Relaxed structures: W3Mo2S5Se5

Sheets with different numbers of layers were taken from layered W3Mo2S5Se5, stacked as in the bulk. Each sheet stands free in vacuum, and its atoms and in-plane lattice relaxed.

W3Mo2S5Se5 (Cm), relaxed in r2SCAN+D3(BJ)-ATM:
{"group": "Cm", "cell": {"a": 13.049, "b": 3.24, "c": 14.616, "beta": 108.34}, "sites": [["Mo", "2a", 0.2026, 0, 0.4015], ["Mo", "2a", 0.3007, 0.5, 0.6014], ["S", "2a", 0.0429, 0, 0.8487], ["S", "2a", 0.1261, 0.5, 0.4825], ["S", "2a", 0.2429, 0, 0.2514], ["S", "2a", 0.3195, 0.5, 0.8808], ["S", "2a", 0.4437, 0, 0.6542], ["Se", "2a", 0.0117, 0, 0.2856], ["Se", "2a", 0.1535, 0.5, 0.0483], ["Se", "2a", 0.2088, 0, 0.6834], ["Se", "2a", 0.3593, 0.5, 0.452], ["Se", "2a", 0.4112, 0, 0.0818], ["W", "2a", 0.1002, 0.5, 0.2009], ["W", "2a", 0.3984, 0, 0.8005], ["W", "2a", 0.4975, 0.5, 0.9959]]}

A sheet of W3Mo2S5Se5 (Cm), 1 layer, relaxed in r2SCAN+D3(BJ):
15
Lattice="14.0816 -0.0003 0 -0.372 3.2155 0 0 0 16.5125" pbc="T T F"
Se 6.319 2.36 6.53
Se 0.729 1.714 6.583
S 9.299 1.076 6.739
S 11.822 2.997 6.72
S 3.697 0.428 6.755
Mo 5.58 0.646 8.236
Mo 8.168 2.574 8.246
W 11.12 1.286 8.274
W 2.605 1.931 8.278
W 13.656 3.209 8.261
S 6.317 2.36 9.745
S 11.838 2.999 9.813
Se 0.71 1.711 9.944
Se 3.743 0.433 9.967
Se 9.258 1.071 9.964

A sheet of W3Mo2S5Se5 (Cm), 1 layer, relaxed in rVV10:
15
Lattice="14.2718 -0.0008 0 -0.3771 3.2598 0 0 0 16.5125" pbc="T T F"
Se 0.739 1.737 6.549
Se 6.404 2.393 6.494
S 3.748 0.434 6.734
S 9.424 1.09 6.718
S 11.981 3.038 6.696
Mo 5.657 0.654 8.235
Mo 8.278 2.609 8.244
W 11.271 1.304 8.274
W 2.641 1.957 8.278
W 13.839 3.253 8.26
S 6.403 2.392 9.763
S 11.996 3.039 9.836
Se 3.795 0.439 10.002
Se 9.382 1.085 9.996
Se 0.719 1.735 9.976

A sheet of W3Mo2S5Se5 (Cm), 1 layer, relaxed in r2SCAN+D3(BJ)-ATM:
15
Lattice="14.0866 -0.0004 0 -0.3721 3.2167 0 0 0 16.5125" pbc="T T F"
Se 6.321 2.361 6.53
Se 0.729 1.714 6.584
S 9.302 1.076 6.74
S 11.826 2.998 6.721
S 3.699 0.428 6.756
Mo 5.583 0.646 8.237
Mo 8.171 2.575 8.246
W 11.124 1.287 8.274
W 2.606 1.931 8.278
W 13.661 3.21 8.261
S 6.319 2.361 9.744
S 11.842 3 9.813
Se 0.71 1.712 9.943
Se 3.744 0.433 9.967
Se 9.261 1.071 9.963

A sheet of W3Mo2S5Se5 (Cm), 2 layers, relaxed in r2SCAN+D3(BJ):
30
Lattice="14.0793 -0.0003 0 -0.3719 3.2149 0 0 0 22.9314" pbc="T T F"
Se 6.322 2.36 6.546
Se 0.72 1.712 6.58
S 3.703 0.428 6.749
S 11.809 2.995 6.735
S 9.294 1.075 6.762
Mo 5.577 0.645 8.247
W 11.116 1.286 8.295
W 2.603 1.93 8.266
Mo 8.165 2.573 8.268
W 13.65 3.208 8.262
S 6.31 2.359 9.761
S 11.84 2.999 9.83
Se 0.716 1.712 9.934
Se 3.727 0.431 9.961
Se 9.255 1.071 9.987
Se 5.622 0.65 12.939
Se 0.018 0.002 13.005
S 11.122 1.287 13.128
S 8.219 2.58 13.147
S 2.619 1.932 13.164
Mo 4.506 2.15 14.642
W 1.9 0.22 14.688
Mo 7.465 0.864 14.656
W 12.948 1.498 14.679
W 10.043 2.791 14.68
S 5.613 0.649 16.152
S 11.127 1.287 16.223
Se 0.007 0.001 16.36
Se 2.669 1.938 16.375
Se 8.182 2.575 16.372

A sheet of W3Mo2S5Se5 (Cm), 2 layers, relaxed in rVV10:
30
Lattice="14.2855 -0.0007 0 -0.3774 3.2628 0 0 0 22.9314" pbc="T T F"
Se 0.729 1.738 6.527
Se 6.417 2.395 6.495
S 3.759 0.435 6.709
S 9.43 1.091 6.728
S 11.979 3.039 6.697
Mo 5.66 0.655 8.229
W 2.642 1.959 8.245
W 13.847 3.255 8.243
W 11.279 1.305 8.28
Mo 8.285 2.612 8.253
S 6.402 2.394 9.762
S 12.013 3.043 9.838
Se 0.728 1.737 9.947
Se 3.782 0.437 9.976
Se 9.39 1.086 10.007
Se 5.706 0.66 12.919
Se 0.017 0.002 12.989
S 11.284 1.305 13.12
S 8.34 2.618 13.142
S 2.658 1.961 13.16
W 1.929 0.223 14.705
Mo 7.575 0.876 14.671
W 13.136 1.52 14.696
Mo 4.573 2.182 14.657
W 10.19 2.832 14.696
S 5.696 0.659 16.186
S 11.288 1.306 16.262
Se 0.007 0.001 16.41
Se 2.71 1.967 16.425
Se 8.301 2.613 16.421

A sheet of W3Mo2S5Se5 (Cm), 2 layers, relaxed in r2SCAN+D3(BJ)-ATM:
30
Lattice="14.0913 -0.0003 0 -0.3722 3.2176 0 0 0 22.9314" pbc="T T F"
Se 0.72 1.714 6.547
Se 6.326 2.362 6.511
S 3.704 0.429 6.717
S 9.302 1.076 6.726
S 11.82 2.998 6.7
Mo 5.581 0.646 8.212
W 2.605 1.932 8.234
Mo 8.172 2.576 8.232
W 13.661 3.211 8.228
W 11.125 1.287 8.258
S 6.315 2.361 9.724
S 11.848 3.001 9.794
Se 3.731 0.432 9.928
Se 9.262 1.071 9.95
Se 0.715 1.713 9.901
Se 0.019 0.002 13.039
Se 5.627 0.651 12.974
S 11.131 1.288 13.164
S 2.622 1.934 13.2
S 8.228 2.582 13.183
W 1.903 0.22 14.723
Mo 7.472 0.864 14.691
W 12.96 1.499 14.713
Mo 4.51 2.152 14.677
W 10.052 2.793 14.716
S 5.618 0.65 16.186
S 11.138 1.288 16.257
Se 0.008 0.001 16.393
Se 2.672 1.939 16.409
Se 8.19 2.578 16.407
